Relaxed structures from a DFT study of K on Si's site in Si3N4 (P63/m)

They can include metastable forms and reference structures, such as a clean host or a free molecule. Learned potentials proposed many of the starting structures, and made any amorphous part.

A periodic cell (KN48Si35, charge -3), relaxed in r2SCAN:
84
Lattice="3.8028 -6.5866 5.8122 -7.6055 0 5.8122 -3.8028 -6.5866 -5.8122" pbc="T T T"
K -3.851 -6.21 -5.121
N -2.811 -8.707 -2.187
N -6.312 -6.408 -2.155
N -2.373 -4.546 -2.196
N -1.172 -11.018 -0.867
Si -3.578 -9.247 -0.718
N -5.18 -8.529 -0.736
N -9.009 -6.754 -0.717
N -1.464 -6.749 -0.737
Si -6.175 -5.41 -0.75
Si -1.593 -5.04 -0.744
N -4.742 -4.458 -0.706
N -1.368 -1.908 -0.713
N -7.578 -8.764 0.706
N -2.824 -8.693 0.722
N 0.009 -8.631 0.739
Si -5.99 -8.076 0.728
Si -8.926 -7.711 0.733
Si -1.339 -7.75 0.726
N -6.193 -6.354 0.732
N -2.383 -4.551 0.732
Si -3.989 -3.921 0.718
N -3.838 -2.198 0.738
Si -2.282 -1.496 0.719
Si -9.121 -4.97 2.146
Si -2.479 -11.968 2.208
Si -5.439 -11.62 2.201
N -3.87 -10.941 2.161
Si -3.584 -9.24 2.168
N -5.182 -8.526 2.185
N -9.005 -6.757 2.182
N -1.47 -6.753 2.19
Si -6.188 -5.414 2.193
Si 1.416 -5.412 2.181
Si -1.581 -5.051 2.183
N -4.774 -4.422 2.176
N 0.011 -4.367 2.186
Si 0.214 -2.661 2.184
Si -7.387 -2.632 2.192
N -1.375 -1.919 2.159
N -1.129 -11.072 2.328
N -7.506 -4.344 2.262
Si -0.221 -10.523 3.556
N -7.613 -8.753 3.614
N -2.793 -8.711 3.621
Si 1.559 -8.1 3.611
Si -8.986 -7.711 3.643
Si -1.372 -7.728 3.614
N -6.177 -6.363 3.642
N 1.292 -6.399 3.601
N -2.429 -4.579 3.634
Si -4.009 -3.89 3.624
N -3.812 -2.183 3.61
Si -2.225 -1.5 3.634
Si -5.175 -1.113 3.646
N -6.225 -11.167 3.661
Si -7.854 -10.487 3.719
N -0.015 -8.788 3.673
Si -6.022 -8.099 3.652
N -6.578 -2.133 3.655
N -3.701 -10.927 5.013
Si 1.316 -5.382 5.046
Si -5.314 -11.549 5.124
Si -3.582 -9.217 5.073
N -5.149 -8.511 5.081
N -1.443 -6.775 5.083
Si -6.204 -5.412 5.099
Si -1.626 -5.052 5.093
N -7.594 -4.368 5.108
N -4.822 -4.358 5.067
N -0.074 -4.357 5.082
Si -7.393 -2.66 5.092
N -5.955 -11.056 6.542
N -2.782 -8.737 6.543
Si -6.067 -8.123 6.544
Si -1.394 -7.713 6.54
N 1.244 -6.371 6.535
N -6.089 -6.322 6.535
N -2.466 -4.621 6.54
Si -4.025 -3.892 6.544
N -6.563 -2.149 6.544
N -5.142 -8.501 8.01
N -1.443 -6.767 7.997
N -4.81 -4.365 7.984

A periodic cell (KN48Si35, charge -1, atomic moments summing to 1.4 μB), relaxed in r2SCAN:
84
Lattice="3.8028 -6.5866 5.8122 -7.6055 0 5.8122 -3.8028 -6.5866 -5.8122" pbc="T T T"
K -3.816 -6.255 -5.109
N -2.805 -8.717 -2.192
N -6.247 -6.384 -2.187
N -2.379 -4.557 -2.202
N -1.148 -11.034 -0.849
Si -6.173 -5.404 -0.752
Si -3.603 -9.242 -0.74
N -5.183 -8.525 -0.744
N -1.458 -6.757 -0.74
N -9 -6.743 -0.715
Si -1.591 -5.035 -0.746
N -4.751 -4.432 -0.727
N -1.359 -1.917 -0.713
N -7.58 -8.77 0.712
N -2.829 -8.722 0.715
N 0.006 -8.586 0.749
Si -5.998 -8.075 0.719
Si -8.92 -7.714 0.727
Si -1.443 -7.711 0.714
N -6.183 -6.353 0.716
N -2.396 -4.568 0.723
Si -3.996 -3.916 0.719
N -3.836 -2.197 0.725
Si -2.278 -1.514 0.717
Si -9.126 -4.962 2.132
Si -2.518 -11.977 2.181
Si -5.448 -11.628 2.191
N -3.876 -10.939 2.153
Si -3.606 -9.239 2.173
N -5.187 -8.528 2.176
N -1.445 -6.759 2.172
N -9.006 -6.749 2.171
Si -6.187 -5.42 2.184
Si 1.4 -5.42 2.182
Si -1.587 -5.04 2.177
N -7.511 -4.354 2.248
N -4.784 -4.415 2.174
N 0.009 -4.376 2.18
Si 0.222 -2.668 2.173
Si -7.358 -2.649 2.193
N -1.368 -1.927 2.151
N -1.125 -11.066 2.313
Si -0.194 -10.494 3.575
N -7.617 -8.757 3.633
N 0.002 -8.771 3.638
N -2.782 -8.717 3.608
Si -6.021 -8.098 3.637
Si 1.587 -8.095 3.623
Si -8.99 -7.709 3.624
Si -1.371 -7.726 3.613
N -6.181 -6.372 3.634
N 1.338 -6.384 3.621
N -2.436 -4.588 3.626
Si -4.016 -3.888 3.626
N -3.808 -2.173 3.618
Si -2.217 -1.503 3.62
Si -5.178 -1.109 3.647
N -6.228 -11.166 3.653
Si -7.837 -10.484 3.694
N -6.57 -2.139 3.656
N -3.711 -10.94 5.008
Si -5.33 -11.541 5.126
Si -3.56 -9.236 5.063
N -5.139 -8.531 5.064
N -1.429 -6.777 5.074
Si -6.218 -5.433 5.089
Si 1.29 -5.387 5.062
Si -1.636 -5.056 5.087
N -7.594 -4.379 5.106
N -4.83 -4.387 5.074
N -0.076 -4.354 5.081
Si -7.38 -2.67 5.091
N -5.997 -11.01 6.538
N -2.782 -8.737 6.535
Si -5.965 -8.157 6.538
Si -1.393 -7.713 6.536
N -6.162 -6.387 6.54
N 1.257 -6.374 6.528
N -2.467 -4.62 6.534
Si -4.029 -3.897 6.538
N -6.551 -2.16 6.539
N -5.125 -8.514 8.015
N -1.43 -6.769 7.994
N -4.812 -4.392 7.983

A periodic cell (KN48Si35, charge +1), relaxed in r2SCAN:
84
Lattice="3.8028 -6.5866 5.8122 -7.6055 0 5.8122 -3.8028 -6.5866 -5.8122" pbc="T T T"
N -2.842 -8.75 -2.163
Si -1.422 -7.778 -2.15
N -6.302 -6.441 -2.187
N -2.381 -4.553 -2.165
N -1.014 -11.168 -0.864
Si -3.714 -9.259 -0.755
N -5.291 -8.601 -0.755
Si -6.186 -5.48 -0.769
Si -1.546 -5.026 -0.783
N -1.525 -6.759 -0.744
N -9.066 -6.744 -0.699
N -4.783 -4.468 -0.725
N -1.379 -2.009 -0.73
K -0.769 -9.27 0.626
N -7.663 -8.798 0.733
N -3.101 -8.477 0.716
Si -6.074 -8.135 0.719
Si -9.018 -7.734 0.735
Si -2.346 -6.943 0.734
N -6.198 -6.406 0.715
N -2.501 -4.926 0.746
Si -4.059 -3.967 0.724
N -3.77 -2.272 0.702
Si -2.211 -1.517 0.716
Si -5.387 -11.657 2.131
N -3.807 -10.969 2.119
Si -2.39 -12.025 2.169
Si -3.682 -9.263 2.191
N -5.275 -8.594 2.196
N -9.038 -6.805 2.204
N -1.516 -6.75 2.202
Si -6.223 -5.481 2.175
Si 1.38 -5.472 2.195
N -4.819 -4.469 2.19
N -7.576 -4.408 2.21
N 0.014 -4.394 2.164
Si -7.251 -2.714 2.214
Si 0.193 -2.668 2.184
N -1.415 -2.033 2.169
N -1.035 -11.132 2.276
Si -9.16 -5.097 2.261
Si -1.552 -5.023 2.284
N 0.019 -8.806 3.512
N -6.189 -11.158 3.572
Si -7.846 -10.594 3.644
Si -0.232 -10.556 3.556
N -2.747 -8.781 3.569
Si -6.053 -8.133 3.644
Si 1.598 -8.112 3.633
Si -1.355 -7.764 3.598
N -6.258 -6.412 3.636
N 1.28 -6.431 3.611
Si -4.044 -3.928 3.645
N -3.854 -2.221 3.618
Si -2.278 -1.547 3.606
Si -5.18 -1.13 3.646
N -2.436 -4.582 3.666
N -6.52 -2.221 3.684
N -7.641 -8.816 3.762
Si -5.325 -11.608 4.967
N -3.737 -10.986 5.041
Si -3.476 -9.293 5.035
N -5.02 -8.489 5.006
N -1.41 -6.823 5.066
Si -6.231 -5.479 5.087
Si 1.408 -5.444 5.076
Si -1.59 -5.085 5.102
N -4.835 -4.47 5.082
N -7.584 -4.399 5.132
N -0.01 -4.386 5.103
Si -7.384 -2.672 5.103
N -5.976 -10.968 6.54
N -2.708 -8.826 6.526
Si -5.615 -8.083 6.531
Si -1.325 -7.762 6.526
N -6.241 -6.489 6.534
N 1.324 -6.42 6.528
N -2.451 -4.633 6.519
Si -4.035 -3.941 6.526
N -6.611 -2.162 6.556
N -6.26 -9.807 7.032
N -4.826 -4.463 7.947
N -1.424 -6.808 7.979
N -4.922 -8.383 8.063

A periodic cell (KN48Si35, charge +1, atomic moments summing to 1.4 μB), relaxed in r2SCAN:
84
Lattice="3.8028 -6.5866 5.8122 -7.6055 0 5.8122 -3.8028 -6.5866 -5.8122" pbc="T T T"
N -2.843 -8.747 -2.163
N -6.303 -6.44 -2.183
N -2.377 -4.529 -2.194
Si -1.422 -7.778 -2.147
N -1.074 -11.096 -0.85
Si -3.708 -9.264 -0.751
N -5.285 -8.596 -0.751
N -1.542 -6.745 -0.754
Si -6.207 -5.48 -0.763
Si -1.556 -5.012 -0.793
N -9.048 -6.797 -0.709
N -4.799 -4.466 -0.718
N -1.378 -2.002 -0.721
K -0.727 -9.231 0.714
N -7.655 -8.813 0.743
N -3.093 -8.484 0.717
Si -6.07 -8.137 0.722
Si -9.011 -7.758 0.739
Si -2.352 -6.943 0.729
N -6.208 -6.408 0.72
N -2.508 -4.919 0.741
Si -4.064 -3.966 0.729
N -3.775 -2.272 0.699
Si -2.214 -1.512 0.721
Si -5.396 -11.668 2.149
N -3.816 -10.975 2.13
Si -2.393 -12.026 2.174
Si -3.679 -9.27 2.191
N -5.268 -8.587 2.201
N -9.038 -6.811 2.197
N -1.525 -6.751 2.2
Si -6.232 -5.473 2.175
Si 1.375 -5.465 2.21
Si -9.147 -5.106 2.246
N -4.823 -4.471 2.192
N -7.584 -4.401 2.204
N 0.006 -4.392 2.168
Si -7.274 -2.706 2.226
Si 0.191 -2.668 2.188
N -1.416 -2.03 2.171
N -1.04 -11.125 2.284
Si -1.558 -5.023 2.284
N 0.031 -8.81 3.492
N -6.205 -11.182 3.6
Si -0.244 -10.557 3.571
N -2.728 -8.805 3.566
Si -6.048 -8.108 3.643
Si 1.604 -8.088 3.644
Si -1.351 -7.767 3.596
N -6.277 -6.395 3.636
N 1.255 -6.414 3.631
N -3.843 -2.236 3.616
Si -2.273 -1.548 3.611
Si -5.175 -1.163 3.638
Si -7.859 -10.581 3.667
N -2.442 -4.594 3.67
Si -4.046 -3.939 3.651
N -6.509 -2.252 3.69
N -7.629 -8.804 3.772
Si -5.338 -11.683 4.976
N -3.77 -10.993 5.047
Si -3.472 -9.302 5.031
N -4.961 -8.389 4.982
N -1.415 -6.831 5.067
Si -6.238 -5.475 5.095
Si 1.388 -5.425 5.087
Si -1.602 -5.094 5.108
N -4.836 -4.475 5.091
N -7.592 -4.398 5.139
N -0.034 -4.385 5.113
Si -7.385 -2.673 5.109
N -6.061 -11.089 6.519
N -2.721 -8.83 6.533
Si -1.334 -7.768 6.528
N -6.234 -6.488 6.546
N 1.323 -6.415 6.533
N -2.458 -4.652 6.532
Si -4.035 -3.953 6.539
N -6.066 -9.783 6.612
Si -5.511 -8.042 6.551
N -6.609 -2.172 6.562
N -1.428 -6.82 7.985
N -4.828 -4.46 7.962
N -4.912 -8.331 8.112

A periodic cell (KN48Si35, charge +3, atomic moments summing to 1.4 μB), relaxed in r2SCAN:
84
Lattice="3.8028 -6.5866 5.8122 -7.6055 0 5.8122 -3.8028 -6.5866 -5.8122" pbc="T T T"
K -3.779 -6.228 -5.093
N -6.078 -6.277 -2.273
N -2.83 -8.711 -2.21
N -2.387 -4.697 -2.158
Si -3.935 -4.036 -2.077
N -1.107 -10.992 -0.784
Si -3.648 -9.256 -0.786
N -5.206 -8.508 -0.785
Si -6.176 -5.421 -0.754
N -1.412 -1.932 -0.785
N -1.363 -6.859 -0.657
N -9.001 -6.763 -0.733
Si -1.555 -5.112 -0.674
N -4.785 -4.398 -0.684
N -3.833 -2.183 0.614
N -7.591 -8.778 0.707
N -2.927 -8.729 0.702
Si -6.021 -8.085 0.683
Si -8.926 -7.744 0.714
N -6.18 -6.358 0.693
N -2.416 -4.608 0.731
Si -2.279 -1.485 0.677
Si -1.616 -7.72 0.8
Si -3.987 -3.898 0.754
N -0.618 -9.351 1.919
Si -2.526 -11.914 2.102
N -0.004 -4.354 2.148
Si 0.209 -2.646 2.144
N -1.377 -1.912 2.095
Si -5.456 -11.636 2.167
N -3.873 -10.919 2.162
N -1.046 -10.652 2.247
Si -3.694 -9.221 2.166
N -5.236 -8.517 2.166
N -8.995 -6.806 2.194
N -1.42 -6.762 2.179
Si -6.157 -5.435 2.159
Si 1.392 -5.346 2.194
Si -9.072 -5.084 2.21
Si -1.586 -5.013 2.189
N -7.528 -4.376 2.211
N -4.808 -4.361 2.179
Si -7.307 -2.688 2.188
N -0.062 -8.855 3.284
N -6.217 -11.173 3.639
N -2.813 -8.728 3.591
Si -6.059 -8.08 3.616
Si 1.641 -8.016 3.553
Si -1.486 -7.671 3.625
N -6.183 -6.357 3.62
N 1.297 -6.371 3.585
N -2.447 -4.601 3.618
Si -4.003 -3.851 3.629
N -6.569 -2.156 3.637
N -3.783 -2.131 3.576
Si -2.192 -1.453 3.566
Si -5.177 -1.122 3.621
Si -7.846 -10.516 3.724
N -7.606 -8.783 3.714
Si -8.989 -7.782 3.654
Si -5.315 -11.612 5.035
N -3.731 -10.957 5.027
Si -3.542 -9.269 5.043
N -5.114 -8.505 5.038
Si -6.205 -5.368 5.032
Si 1.346 -5.336 5.028
N -1.416 -6.783 5.064
Si -1.627 -5.041 5.074
N -7.611 -4.382 5.08
N -4.825 -4.353 5.065
N -0.07 -4.363 5.054
Si -7.397 -2.67 5.068
N -2.804 -8.717 6.516
Si -5.415 -7.797 6.497
Si -1.389 -7.703 6.526
N -6.148 -6.319 6.519
N 1.308 -6.328 6.508
N -2.465 -4.632 6.518
Si -4.022 -3.898 6.54
N -6.58 -2.141 6.505
N -5.885 -11.019 6.554
N -5.087 -8.493 7.973
N -1.419 -6.769 7.978
N -4.806 -4.378 7.989

A periodic cell (KN48Si35, charge -2, atomic moments summing to 0.7 μB), relaxed in r2SCAN:
84
Lattice="3.8028 -6.5866 5.8122 -7.6055 0 5.8122 -3.8028 -6.5866 -5.8122" pbc="T T T"
K -3.84 -6.204 -5.1
N -2.808 -8.703 -2.193
N -6.289 -6.396 -2.164
N -2.38 -4.543 -2.196
N -1.158 -10.981 -0.847
Si -3.589 -9.249 -0.734
N -5.18 -8.527 -0.738
N -9.018 -6.734 -0.708
N -1.457 -6.748 -0.739
Si -6.174 -5.41 -0.749
Si -1.595 -5.027 -0.744
N -4.749 -4.443 -0.707
N -1.359 -1.91 -0.705
N -7.583 -8.764 0.711
N -2.828 -8.709 0.718
N 0.027 -8.542 0.742
Si -5.993 -8.076 0.723
Si -8.927 -7.706 0.731
Si -1.431 -7.71 0.719
N -6.191 -6.355 0.729
N -2.391 -4.559 0.73
Si -3.994 -3.913 0.721
N -3.831 -2.192 0.737
Si -2.275 -1.49 0.724
Si -9.127 -4.946 2.145
Si -2.47 -11.955 2.206
Si -5.438 -11.619 2.199
N -3.868 -10.942 2.163
Si -3.587 -9.248 2.176
N -5.177 -8.526 2.178
N -1.45 -6.755 2.182
N -9.013 -6.735 2.171
Si -6.187 -5.417 2.189
Si 1.404 -5.419 2.189
Si -1.584 -5.039 2.182
N -4.779 -4.417 2.178
N 0.011 -4.37 2.181
Si 0.215 -2.66 2.18
Si -7.358 -2.639 2.199
N -1.374 -1.923 2.16
N -1.134 -11.016 2.31
N -7.508 -4.346 2.257
Si -0.226 -10.511 3.564
N -7.617 -8.749 3.623
N -2.785 -8.707 3.617
Si -6.019 -8.1 3.635
Si 1.576 -8.09 3.631
Si -8.99 -7.703 3.625
Si -1.366 -7.725 3.623
N -6.185 -6.369 3.639
N 1.312 -6.39 3.614
N -2.432 -4.584 3.632
Si -4.015 -3.89 3.629
N -3.812 -2.18 3.626
Si -2.224 -1.496 3.631
N -6.226 -11.153 3.657
Si -7.857 -10.489 3.705
N -0.001 -8.776 3.653
N -6.567 -2.136 3.662
Si -5.173 -1.103 3.653
N -3.705 -10.931 5.017
Si -5.326 -11.529 5.122
Si -3.557 -9.226 5.07
N -5.133 -8.52 5.063
N -1.435 -6.771 5.083
Si -6.215 -5.425 5.092
Si 1.331 -5.367 5.056
Si -1.623 -5.049 5.092
N -7.593 -4.373 5.111
N -4.825 -4.382 5.077
N -0.068 -4.355 5.078
Si -7.385 -2.661 5.096
N -5.976 -10.978 6.542
N -2.775 -8.734 6.543
Si -5.958 -8.151 6.543
Si -1.386 -7.707 6.543
N -6.151 -6.375 6.539
N 1.26 -6.361 6.536
N -2.461 -4.616 6.538
Si -4.024 -3.894 6.542
N -6.558 -2.15 6.545
N -5.121 -8.505 8.027
N -1.441 -6.764 8.001
N -4.814 -4.386 7.975

A periodic cell (KN48Si35, atomic moments summing to 2.1 μB), relaxed in r2SCAN:
84
Lattice="3.8028 -6.5866 5.8122 -7.6055 0 5.8122 -3.8028 -6.5866 -5.8122" pbc="T T T"
K -3.805 -6.252 -5.139
N -2.811 -8.725 -2.197
N -6.232 -6.366 -2.191
N -2.386 -4.567 -2.185
N -1.111 -11.028 -0.805
Si -3.599 -9.254 -0.741
N -5.176 -8.521 -0.746
N -9.009 -6.758 -0.729
N -1.467 -6.765 -0.74
Si -6.17 -5.404 -0.741
Si -1.589 -5.048 -0.723
N -4.762 -4.421 -0.713
N -1.366 -1.915 -0.722
N -7.576 -8.768 0.72
N -2.821 -8.731 0.714
Si -5.995 -8.077 0.714
Si -8.921 -7.733 0.722
Si -1.427 -7.723 0.71
N -6.191 -6.352 0.718
N -2.401 -4.571 0.731
Si -3.997 -3.911 0.732
N -3.838 -2.196 0.722
Si -2.279 -1.514 0.71
N 0 -8.634 0.848
N -1.366 -1.916 2.145
Si -2.545 -11.999 2.159
Si -5.45 -11.626 2.168
N -3.871 -10.934 2.159
Si -3.614 -9.227 2.167
N -5.192 -8.519 2.178
N -9.02 -6.762 2.173
N -1.44 -6.771 2.166
Si -6.182 -5.418 2.181
Si 1.409 -5.404 2.18
Si -9.108 -5.018 2.214
Si -1.579 -5.046 2.179
N -7.537 -4.351 2.213
N -4.794 -4.403 2.18
N 0.009 -4.372 2.17
Si 0.217 -2.669 2.167
Si -7.384 -2.629 2.182
N -1.082 -11.149 2.347
N -6.226 -11.164 3.637
Si -0.185 -10.481 3.621
N -0.005 -8.772 3.634
N -2.787 -8.738 3.611
Si -6.032 -8.088 3.636
Si 1.581 -8.076 3.617
Si -9.006 -7.724 3.636
Si -1.381 -7.725 3.614
N -6.196 -6.36 3.633
N 1.32 -6.38 3.605
N -2.431 -4.588 3.62
Si -4.007 -3.885 3.629
N -3.802 -2.167 3.613
N -6.58 -2.143 3.64
Si -2.208 -1.502 3.617
Si -5.182 -1.126 3.625
Si -7.856 -10.494 3.713
N -7.623 -8.755 3.68
Si -5.308 -11.596 5.032
N -3.731 -10.935 5.036
Si 1.331 -5.376 5.046
Si -3.584 -9.214 5.07
N -5.172 -8.526 5.076
N -1.438 -6.779 5.07
Si -6.209 -5.407 5.086
Si -1.624 -5.055 5.077
N -7.601 -4.375 5.087
N -4.824 -4.365 5.073
N -0.061 -4.364 5.076
Si -7.391 -2.668 5.081
N -5.904 -11.01 6.531
N -2.79 -8.734 6.533
Si -5.995 -8.083 6.536
Si -1.395 -7.713 6.526
N 1.266 -6.374 6.517
N -6.132 -6.34 6.533
N -2.46 -4.613 6.522
Si -4.025 -3.898 6.544
N -6.558 -2.154 6.528
N -5.152 -8.51 7.998
N -1.426 -6.766 7.985
N -4.809 -4.371 7.992

A periodic cell (KN48Si35, charge +2, atomic moments summing to 0.7 μB), relaxed in r2SCAN:
84
Lattice="3.8028 -6.5866 5.8122 -7.6055 0 5.8122 -3.8028 -6.5866 -5.8122" pbc="T T T"
N -2.842 -8.754 -2.167
Si -1.425 -7.782 -2.157
N -6.254 -6.438 -2.192
N -2.422 -4.587 -2.195
N -0.99 -11.153 -0.83
Si -3.707 -9.261 -0.756
N -5.285 -8.606 -0.756
N -1.54 -6.758 -0.752
Si -6.184 -5.483 -0.755
Si -1.562 -5.03 -0.786
N -9.059 -6.742 -0.703
N -4.789 -4.447 -0.721
N -1.382 -2.014 -0.736
K -0.746 -9.187 0.571
N -7.66 -8.796 0.731
N -3.098 -8.478 0.715
Si -6.072 -8.14 0.716
Si -9.014 -7.738 0.727
Si -2.363 -6.936 0.731
N -6.182 -6.408 0.718
N -2.516 -4.919 0.739
Si -4.059 -3.951 0.741
N -3.765 -2.258 0.699
Si -2.198 -1.524 0.717
Si -5.412 -11.653 2.132
N -3.822 -10.958 2.123
Si -2.493 -12.059 2.174
Si -3.69 -9.246 2.179
N -5.273 -8.588 2.197
N -9.037 -6.813 2.198
N -1.536 -6.747 2.203
Si -6.214 -5.482 2.18
Si 1.379 -5.47 2.19
Si -9.139 -5.112 2.248
N -4.82 -4.459 2.196
N -7.575 -4.411 2.207
N 0.012 -4.395 2.158
Si -7.251 -2.715 2.212
Si 0.202 -2.674 2.177
N -1.409 -2.04 2.167
N -1.153 -10.996 2.304
Si -1.556 -5.016 2.278
N 0.026 -8.784 3.508
N -6.189 -11.149 3.575
Si -0.206 -10.492 3.626
N -2.717 -8.826 3.56
Si -6.057 -8.133 3.643
Si 1.615 -8.089 3.63
Si -1.359 -7.748 3.598
N -6.254 -6.412 3.636
N 1.281 -6.419 3.614
N -3.852 -2.215 3.616
Si -2.27 -1.564 3.606
Si -5.182 -1.13 3.647
Si -7.849 -10.592 3.653
N -2.433 -4.574 3.666
Si -4.043 -3.923 3.654
N -6.523 -2.215 3.677
N -7.642 -8.813 3.766
Si -5.329 -11.609 4.968
N -3.734 -10.994 5.039
Si -3.471 -9.302 5.04
N -5.01 -8.493 4.999
N -1.41 -6.82 5.067
Si -6.237 -5.474 5.084
Si 1.431 -5.425 5.072
Si -1.587 -5.08 5.099
N -4.843 -4.461 5.088
N -7.602 -4.4 5.112
N -0.001 -4.389 5.11
Si -7.383 -2.674 5.098
N -5.982 -10.963 6.549
N -2.703 -8.827 6.527
Si -5.604 -8.075 6.525
Si -1.329 -7.758 6.526
N -6.241 -6.488 6.529
N 1.374 -6.408 6.542
N -2.453 -4.629 6.514
Si -4.039 -3.936 6.531
N -6.609 -2.162 6.548
N -6.285 -9.82 7.028
N -1.403 -6.798 7.98
N -4.827 -4.46 7.954
N -4.931 -8.398 8.058

A periodic cell (KN48Si35, charge +2, atomic moments summing to 0.7 μB), relaxed in r2SCAN:
84
Lattice="3.8028 -6.5866 5.8122 -7.6055 0 5.8122 -3.8028 -6.5866 -5.8122" pbc="T T T"
K -3.824 -6.281 -5.213
N -6.054 -6.264 -2.284
N -2.833 -8.701 -2.209
N -2.373 -4.7 -2.154
Si -3.923 -4.04 -2.119
N -1.158 -10.97 -0.816
Si -3.65 -9.244 -0.783
N -5.211 -8.499 -0.788
Si -6.172 -5.408 -0.763
N -1.415 -1.938 -0.783
N -8.987 -6.754 -0.712
Si -1.551 -5.135 -0.678
N -4.772 -4.391 -0.707
N -1.344 -6.883 -0.634
N -3.832 -2.179 0.608
N -7.585 -8.78 0.71
N -2.93 -8.726 0.702
Si -6.018 -8.077 0.683
Si -8.926 -7.743 0.725
N -6.168 -6.351 0.69
N -2.413 -4.613 0.727
Si -3.981 -3.9 0.736
Si -2.278 -1.475 0.678
Si -1.556 -7.788 0.835
N -0.617 -9.293 1.892
Si -2.486 -11.879 2.092
Si 0.205 -2.644 2.148
N -1.382 -1.916 2.095
Si -5.446 -11.634 2.195
N -3.865 -10.914 2.161
N -1.03 -10.639 2.205
Si -3.69 -9.218 2.168
N -5.239 -8.519 2.164
N -8.991 -6.799 2.192
N -1.411 -6.76 2.185
Si -6.161 -5.426 2.163
Si 1.389 -5.357 2.193
Si -9.094 -5.049 2.155
Si -1.589 -5.022 2.187
N -7.512 -4.378 2.245
N -4.802 -4.354 2.17
N -0.005 -4.356 2.155
Si -7.297 -2.699 2.198
N -0.065 -8.836 3.273
N -2.816 -8.72 3.594
Si -6.054 -8.086 3.617
Si 1.636 -8.03 3.551
Si -1.479 -7.674 3.628
N -6.166 -6.364 3.62
N 1.29 -6.38 3.586
N -2.451 -4.603 3.619
Si -4.003 -3.844 3.624
N -3.782 -2.122 3.577
Si -2.19 -1.437 3.561
Si -5.176 -1.104 3.642
N -6.218 -11.172 3.662
Si -7.845 -10.514 3.72
N -7.607 -8.78 3.708
Si -8.989 -7.768 3.653
N -6.561 -2.152 3.652
N -3.718 -10.954 5.018
Si -3.537 -9.274 5.049
N -5.113 -8.516 5.035
Si -6.2 -5.38 5.033
Si 1.317 -5.336 5.021
Si -5.33 -11.574 5.114
N -1.42 -6.78 5.074
Si -1.637 -5.043 5.082
N -7.605 -4.394 5.098
N -4.82 -4.357 5.066
N -0.088 -4.352 5.052
Si -7.399 -2.681 5.072
N -2.801 -8.718 6.523
Si -5.458 -7.846 6.504
Si -1.392 -7.701 6.537
N -6.145 -6.338 6.519
N 1.298 -6.322 6.505
N -2.461 -4.635 6.535
Si -4.017 -3.899 6.544
N -6.579 -2.154 6.51
N -5.994 -11.061 6.571
N -5.073 -8.496 7.986
N -1.422 -6.768 7.989
N -4.807 -4.39 7.985
